Relaxed structures: Ti3AlC2

In Ti3AlC2, every Ti atom was replaced by Nb or Hf. Each began in the structure of Ti3AlC2, and the atoms and the lattice relaxed within its symmetry.

Nb3AlC2 (P63/mmc), relaxed in r2SCAN+SOC:
{"group": "P6_3/mmc", "cell": {"a": 3.116, "c": 19.192}, "sites": [["Al", "2b", 0, 0, 0.25], ["C", "4f", "1/3", "2/3", 0.0689], ["Nb", "2a", 0, 0, 0], ["Nb", "4f", "1/3", "2/3", 0.6333]]}

Hf3AlC2 (P63/mmc), relaxed in r2SCAN+SOC:
{"group": "P6_3/mmc", "cell": {"a": 3.278, "c": 19.603}, "sites": [["Al", "2b", 0, 0, 0.25], ["C", "4f", "1/3", "2/3", 0.0706], ["Hf", "2a", 0, 0, 0], ["Hf", "4f", "1/3", "2/3", 0.6307]]}

Hf3AlC2 (P63/mmc), held on the lattice of Ti3AlC2, relaxed in r2SCAN:
{"group": "P6_3/mmc", "cell": {"a": 3.068, "c": 18.636}, "sites": [["Al", "2b", 0, 0, 0.25], ["C", "4f", "1/3", "2/3", 0.072], ["Hf", "2a", 0, 0, 0], ["Hf", "4f", "1/3", "2/3", 0.6358]]}

Hf3AlC2 (P63/mmc), held on the lattice of Ti3AlC2, relaxed in PBEsol:
{"group": "P6_3/mmc", "cell": {"a": 3.05, "c": 18.503}, "sites": [["Al", "2b", 0, 0, 0.25], ["C", "4f", "1/3", "2/3", 0.072], ["Hf", "2a", 0, 0, 0], ["Hf", "4f", "1/3", "2/3", 0.6359]]}

Hf3AlC2 (P63/mmc), held on the lattice of Ti3AlC2, relaxed in r2SCAN+SOC:
{"group": "P6_3/mmc", "cell": {"a": 3.069, "c": 18.632}, "sites": [["Al", "2b", 0, 0, 0.25], ["C", "4f", "1/3", "2/3", 0.072], ["Hf", "2a", 0, 0, 0], ["Hf", "4f", "1/3", "2/3", 0.6358]]}
